Relaxed structures: SnSi3C

One point defect at a time was put into SnSi3C: Si vacancy (next to 1 C); C-on-Si antisite (next to 3 C). The perfect cell has 30 atoms. Its lattice was held, and the atoms relaxed.

SnSi3C (C2/m), relaxed in PBEsol:
{"group": "C2/m", "cell": {"a": 5.642, "b": 3.257, "c": 18.651, "beta": 95.79}, "sites": [["C", "4i", 0.0886, 0, 0.2693], ["Si", "4i", 0.0217, 0.5, 0.5615], ["Si", "4i", 0.1222, 0, 0.3701], ["Si", "4i", 0.244, 0.5, 0.2356], ["Sn", "4i", 0.1958, 0.5, 0.0904]]}

SnSi3C (C2/m), relaxed in r2SCAN:
{"group": "C2/m", "cell": {"a": 5.799, "b": 3.348, "c": 18.77, "beta": 95.91}, "sites": [["C", "4i", 0.0935, 0, 0.2778], ["Si", "4i", 0.0199, 0.5, 0.5616], ["Si", "4i", 0.1267, 0, 0.378], ["Si", "4i", 0.2489, 0.5, 0.244], ["Sn", "4i", 0.2011, 0.5, 0.0995]]}

A neutral Si vacancy (next to 1 C) in SnSi3C (C2/m), 30-atom cell, relaxed in PBEsol:
29
Lattice="4.8862 -2.8211 0 -4.8862 -2.8211 0 0 1.8807 -18.556" pbc="T T T"
Sn -1.642 -2.826 -16.82
Sn 1.629 -2.804 -16.836
Sn 0.013 -0.005 -16.82
Si -1.627 -2.817 -14.098
Si 1.629 -2.82 -14.107
Si -0.002 0.004 -14.098
C 0.001 -3.758 -13.462
C -1.63 -0.937 -13.462
C 1.629 -0.938 -13.467
Si 0.036 -3.739 -11.59
Si 1.629 -0.975 -11.596
Si -1.665 -0.918 -11.59
Si -3.257 -1.923 -10.292
Si -0.037 -1.855 -10.297
Si 3.294 -1.855 -10.297
Si 0.389 -2.103 -7.999
Si 2.868 -2.103 -7.999
Si -3.257 -1.428 -7.991
Si -1.628 -2.821 -7.011
Si -0.001 0 -7.011
C -1.628 -2.825 -5.141
C 0 -0.004 -5.141
C 1.629 -2.825 -5.046
Si 0.025 -3.751 -4.568
Si 1.629 -0.973 -4.571
Si -1.654 -0.93 -4.568
Sn -0.041 -3.793 -1.838
Sn -1.587 -0.972 -1.838
Sn 1.629 -0.904 -1.842

A neutral Si vacancy (next to 1 C) in SnSi3C (C2/m), 30-atom cell, relaxed in r2SCAN:
29
Lattice="5.022 -2.8995 0 -5.022 -2.8995 0 0 1.933 -18.6701" pbc="T T T"
Sn -1.691 -2.91 -16.788
Sn 1.674 -2.877 -16.782
Sn 0.017 -0.01 -16.788
Si -1.675 -2.898 -14.082
Si 1.674 -2.898 -14.07
Si 0.001 0.001 -14.082
C -0.007 -3.869 -13.447
C -1.667 -0.969 -13.447
C 1.674 -0.957 -13.445
Si 0.009 -3.859 -11.574
Si -1.683 -0.96 -11.574
Si 1.674 -0.976 -11.572
Si -3.348 -1.933 -10.398
Si -0.002 -1.931 -10.398
Si 3.35 -1.931 -10.398
Si 0.375 -2.154 -8.102
Si 2.973 -2.154 -8.102
Si -3.348 -1.492 -8.102
Si -1.677 -2.901 -7.161
Si 0.003 -0.001 -7.161
C -1.674 -2.901 -5.286
C 0 -0.001 -5.286
C 1.674 -2.901 -5.046
Si 0.018 -3.857 -4.684
Si -1.692 -0.957 -4.684
Si 1.674 -0.988 -4.684
Sn -0.1 -3.926 -1.974
Sn -1.574 -1.027 -1.974
Sn 1.674 -0.855 -1.974
